Relaxed structures: AlSiO3

A uniaxial stress strained AlSiO3 along [1-100]. Positive strain is tensile. Indices refer to the conventional cell of the ordered crystal (P-31m). The atoms and the rest of the lattice relaxed, so that the only stress is the imposed one.

AlSiO3 (P-31m), relaxed in PBEsol:
{"group": "P-31m", "cell": {"a": 4.727, "c": 5.588}, "sites": [["Al", "2c", "1/3", "2/3", 0], ["O", "6k", 0, 0.331, 0.1878], ["Si", "2e", 0, 0, 0.2916]]}

AlSiO3 (P-31m), -2% uniaxial strain along [1-100], relaxed in HSE06:
{"group": "C2/m", "cell": {"a": 4.731, "b": 7.992, "c": 5.615, "beta": 90.49}, "sites": [["Al", "4g", 0, 0.3327, 0], ["O", "4i", 0.172, 0.5, 0.1867], ["O", "8j", 0.1671, 0.1656, 0.1872], ["Si", "4i", 0.0004, 0, 0.2924]]}

AlSiO3 (P-31m), -2% uniaxial strain along [1-100], relaxed in PBEsol:
{"group": "C2/m", "cell": {"a": 4.75, "b": 8.024, "c": 5.615, "beta": 90.5}, "sites": [["Al", "4g", 0, 0.3327, 0], ["O", "4i", 0.1708, 0.5, 0.1877], ["O", "8j", 0.1679, 0.1662, 0.1882], ["Si", "4i", 0.0005, 0, 0.2925]]}

AlSiO3 (P-31m), -2% uniaxial strain along [1-100], relaxed in r2SCAN:
{"group": "C2/m", "cell": {"a": 4.734, "b": 7.998, "c": 5.613, "beta": 90.5}, "sites": [["Al", "4g", 0, 0.3327, 0], ["O", "4i", 0.1718, 0.5, 0.1869], ["O", "8j", 0.1672, 0.1657, 0.1874], ["Si", "4i", 0.0005, 0, 0.293]]}

AlSiO3 (P-31m), -1% uniaxial strain along [1-100], relaxed in HSE06:
{"group": "C2/m", "cell": {"a": 4.72, "b": 8.073, "c": 5.602, "beta": 90.25}, "sites": [["Al", "4g", 0, 0.333, 0], ["O", "4i", 0.1711, 0.5, 0.1868], ["O", "8j", 0.166, 0.1653, 0.187], ["Si", "4i", 0.0002, 0, 0.2919]]}

AlSiO3 (P-31m), -1% uniaxial strain along [1-100], relaxed in PBEsol:
{"group": "C2/m", "cell": {"a": 4.739, "b": 8.106, "c": 5.601, "beta": 90.25}, "sites": [["Al", "4g", 0, 0.333, 0], ["O", "4i", 0.1699, 0.5, 0.1878], ["O", "8j", 0.1667, 0.1659, 0.188], ["Si", "4i", 0.0002, 0, 0.292]]}

AlSiO3 (P-31m), -1% uniaxial strain along [1-100], relaxed in r2SCAN:
{"group": "C2/m", "cell": {"a": 4.723, "b": 8.079, "c": 5.6, "beta": 90.25}, "sites": [["Al", "4g", 0, 0.333, 0], ["O", "4i", 0.1709, 0.5, 0.187], ["O", "8j", 0.1661, 0.1653, 0.1872], ["Si", "4i", 0.0002, 0, 0.2925]]}

AlSiO3 (P-31m), +1% uniaxial strain along [1-100], relaxed in HSE06:
{"group": "C2/m", "cell": {"a": 4.696, "b": 8.236, "c": 5.578, "beta": 90.25}, "sites": [["Al", "4g", 0, 0.3336, 0], ["O", "4i", 0.1694, 0.5, 0.8131], ["O", "8j", 0.1639, 0.1645, 0.8133], ["Si", "4i", 0.0002, 0, 0.291]]}

AlSiO3 (P-31m), +1% uniaxial strain along [1-100], relaxed in PBEsol:
{"group": "C2/m", "cell": {"a": 4.716, "b": 8.27, "c": 5.575, "beta": 90.26}, "sites": [["Al", "4g", 0, 0.3336, 0], ["O", "4i", 0.1681, 0.5, 0.8122], ["O", "8j", 0.1644, 0.1652, 0.8123], ["Si", "4i", 0.0002, 0, 0.2911]]}

AlSiO3 (P-31m), +1% uniaxial strain along [1-100], relaxed in r2SCAN:
{"group": "C2/m", "cell": {"a": 4.7, "b": 8.243, "c": 5.575, "beta": 90.25}, "sites": [["Al", "4g", 0, 0.3336, 0], ["O", "4i", 0.1692, 0.5, 0.8129], ["O", "8j", 0.1639, 0.1646, 0.8131], ["Si", "4i", 0.0002, 0, 0.2916]]}

AlSiO3 (P-31m), +2% uniaxial strain along [1-100], relaxed in HSE06:
{"group": "C2/m", "cell": {"a": 4.685, "b": 8.318, "c": 5.566, "beta": 90.51}, "sites": [["Al", "4g", 0, 0.334, 0], ["O", "4i", 0.1687, 0.5, 0.8131], ["O", "8j", 0.1629, 0.1641, 0.8134], ["Si", "4i", 0.0003, 0, 0.2905]]}

AlSiO3 (P-31m), +2% uniaxial strain along [1-100], relaxed in PBEsol:
{"group": "C2/m", "cell": {"a": 4.704, "b": 8.352, "c": 5.563, "beta": 90.51}, "sites": [["Al", "4g", 0, 0.3339, 0], ["O", "4i", 0.1673, 0.5, 0.8122], ["O", "8j", 0.1634, 0.1648, 0.8124], ["Si", "4i", 0.0003, 0, 0.2907]]}

AlSiO3 (P-31m), +2% uniaxial strain along [1-100], relaxed in r2SCAN:
{"group": "C2/m", "cell": {"a": 4.689, "b": 8.324, "c": 5.563, "beta": 90.51}, "sites": [["Al", "4g", 0, 0.3339, 0], ["O", "4i", 0.1685, 0.5, 0.8128], ["O", "8j", 0.163, 0.1642, 0.8132], ["Si", "4i", 0.0004, 0, 0.2912]]}

AlSiO3 (P-31m), +2% uniaxial strain along [1-100], other dimensions held, relaxed in HSE06:
{"group": "C2/m", "cell": {"a": 4.708, "b": 8.318, "c": 5.59, "beta": 90.0}, "sites": [["Al", "4g", 0, 0.3338, 0], ["O", "4i", 0.1708, 0.5, 0.1858], ["O", "8j", 0.1643, 0.1639, 0.1862], ["Si", "4i", 0.0013, 0, 0.2901]]}

AlSiO3 (P-31m), +2% uniaxial strain along [1-100], other dimensions held, relaxed in PBEsol:
{"group": "C2/m", "cell": {"a": 4.727, "b": 8.352, "c": 5.588, "beta": 90.0}, "sites": [["Al", "4g", 0, 0.3338, 0], ["O", "4i", 0.1695, 0.5, 0.1867], ["O", "8j", 0.1648, 0.1645, 0.1871], ["Si", "4i", 0.0013, 0, 0.2902]]}

AlSiO3 (P-31m), +2% uniaxial strain along [1-100], other dimensions held, relaxed in r2SCAN:
{"group": "C2/m", "cell": {"a": 4.712, "b": 8.324, "c": 5.587, "beta": 90.0}, "sites": [["Al", "4g", 0, 0.3338, 0], ["O", "4i", 0.1706, 0.5, 0.186], ["O", "8j", 0.1644, 0.164, 0.1864], ["Si", "4i", 0.0013, 0, 0.2908]]}
